Relaxed structures: LaPtCu4

One point defect at a time was put into LaPtCu4: Cu vacancy; La vacancy; Pt vacancy. The perfect cell has 24 atoms. Its lattice was held, and the atoms relaxed.

A neutral Cu vacancy in LaPtCu4 (F-43m), 24-atom cell, relaxed in r2SCAN:
{"group": "R3m", "cell": {"a": 10.126, "c": 12.402}, "sites": [["Cu", "9b", 0.0047, 0.5024, 0.3753], ["Cu", "9b", 0.0808, 0.1616, 0.5494], ["Cu", "9b", 0.1668, 0.0834, 0.1991], ["Cu", "18c", 0.0026, 0.255, 0.8742], ["La", "3a", 0, 0, 0.9922], ["La", "9b", 0.0201, 0.5101, 0.0048], ["Pt", "3a", 0, 0, 0.7457], ["Pt", "9b", 0.0119, 0.506, 0.7515]]}

A neutral Cu vacancy in LaPtCu4 (F-43m), 24-atom cell, relaxed in PBEsol:
{"group": "R3m", "cell": {"a": 10.039, "c": 12.295}, "sites": [["Cu", "9b", 0.0044, 0.5022, 0.3754], ["Cu", "9b", 0.081, 0.162, 0.547], ["Cu", "9b", 0.167, 0.0835, 0.2014], ["Cu", "18c", 0.0021, 0.2539, 0.8743], ["La", "3a", 0, 0, 0.9944], ["La", "9b", 0.0173, 0.5086, 0.0039], ["Pt", "3a", 0, 0, 0.7469], ["Pt", "9b", 0.0101, 0.5051, 0.7511]]}

A neutral Cu vacancy in LaPtCu4 (F-43m), 24-atom cell, relaxed in r2SCAN+SOC:
{"group": "R3m", "cell": {"a": 10.122, "c": 12.397}, "sites": [["Cu", "9b", 0.0048, 0.5024, 0.3753], ["Cu", "9b", 0.0808, 0.1615, 0.5494], ["Cu", "9b", 0.1667, 0.0834, 0.199], ["Cu", "18c", 0.0027, 0.2551, 0.8741], ["La", "3a", 0, 0, 0.992], ["La", "9b", 0.0202, 0.5101, 0.0049], ["Pt", "3a", 0, 0, 0.7453], ["Pt", "9b", 0.0123, 0.5062, 0.7519]]}

A neutral La vacancy in LaPtCu4 (F-43m), 24-atom cell, relaxed in r2SCAN:
{"group": "P-43m", "cell": {"a": 7.161}, "sites": [["Cu", "4e", 0.3752, 0.3752, 0.3752], ["Cu", "12i", 0.1167, 0.1167, 0.3609], ["La", "3c", 0, 0.5, 0.5], ["Pt", "4e", 0.2505, 0.2505, 0.7495]]}

A neutral La vacancy in LaPtCu4 (F-43m), 24-atom cell, relaxed in PBEsol:
{"group": "P-43m", "cell": {"a": 7.099}, "sites": [["Cu", "4e", 0.3751, 0.3751, 0.3751], ["Cu", "12i", 0.1174, 0.1174, 0.3625], ["La", "3c", 0, 0.5, 0.5], ["Pt", "4e", 0.251, 0.251, 0.749]]}

A neutral La vacancy in LaPtCu4 (F-43m), 24-atom cell, relaxed in r2SCAN+SOC:
{"group": "P-43m", "cell": {"a": 7.157}, "sites": [["Cu", "4e", 0.3752, 0.3752, 0.3752], ["Cu", "12i", 0.1167, 0.1167, 0.361], ["La", "3c", 0, 0.5, 0.5], ["Pt", "4e", 0.2502, 0.2502, 0.7498]]}

A neutral Pt vacancy in LaPtCu4 (F-43m), 24-atom cell, relaxed in r2SCAN:
{"group": "P-43m", "cell": {"a": 7.161}, "sites": [["Cu", "4e", 0.3751, 0.3751, 0.6249], ["Cu", "12i", 0.1306, 0.1306, 0.6209], ["La", "4e", 0.2463, 0.2463, 0.2463], ["Pt", "3c", 0, 0.5, 0.5]]}

A neutral Pt vacancy in LaPtCu4 (F-43m), 24-atom cell, relaxed in PBEsol:
{"group": "P-43m", "cell": {"a": 7.099}, "sites": [["Cu", "4e", 0.3751, 0.3751, 0.6249], ["Cu", "12i", 0.1301, 0.1301, 0.6209], ["La", "4e", 0.2462, 0.2462, 0.2462], ["Pt", "3c", 0, 0.5, 0.5]]}

A neutral Pt vacancy in LaPtCu4 (F-43m), 24-atom cell, relaxed in r2SCAN+SOC:
{"group": "P-43m", "cell": {"a": 7.157}, "sites": [["Cu", "4e", 0.3752, 0.3752, 0.6248], ["Cu", "12i", 0.1307, 0.1307, 0.6207], ["La", "4e", 0.2461, 0.2461, 0.2461], ["Pt", "3c", 0, 0.5, 0.5]]}
